Relaxed structures: MoSTe

The amount of N in MoSTe was varied, by putting it in place of one S atom in cells of 24 and 12 atoms. In each cell the atoms and the lattice relaxed.

N substituting for S in MoSTe (P63mc), 12.5% N, relaxed in PBE+D3(BJ) (GPAW):
{"group": "P3m1", "cell": {"a": 6.61, "c": 12.658}, "sites": [["Mo", "1a", 0, 0, 0.7629], ["Mo", "1c", "2/3", "1/3", 0.268], ["Mo", "3d", 0.1559, 0.3119, 0.2666], ["Mo", "3d", 0.5002, 0.0003, 0.7612], ["N", "1a", 0, 0, 0.3379], ["S", "1c", "2/3", "1/3", 0.8781], ["S", "3d", 0.0031, 0.5015, 0.3815], ["S", "3d", 0.1674, 0.3348, 0.8779], ["Te", "1a", 0, 0, 0.102], ["Te", "1c", "2/3", "1/3", 0.6091], ["Te", "3d", 0.0009, 0.5005, 0.1172], ["Te", "3d", 0.1657, 0.3314, 0.6097]]}

N substituting for S in MoSTe (P63mc), 25% N, relaxed in PBE+D3(BJ) (GPAW):
12
Lattice="1.6421 -2.8441 0 -3.2841 0 0 0 0 -24.948" pbc="T T T"
S 0 -1.896 -23.58
Mo -1.642 -0.948 -22.095
Te 0 -1.896 -20.164
S -1.642 -0.948 -17.181
Mo 0 -1.896 -15.695
Te -1.642 -0.948 -13.765
S 0 -1.896 -10.785
Mo -1.642 -0.948 -9.299
Te 0 -1.896 -7.371
N -1.642 -0.948 -4.442
Mo 0 -1.896 -3.681
Te -1.642 -0.948 -1.632
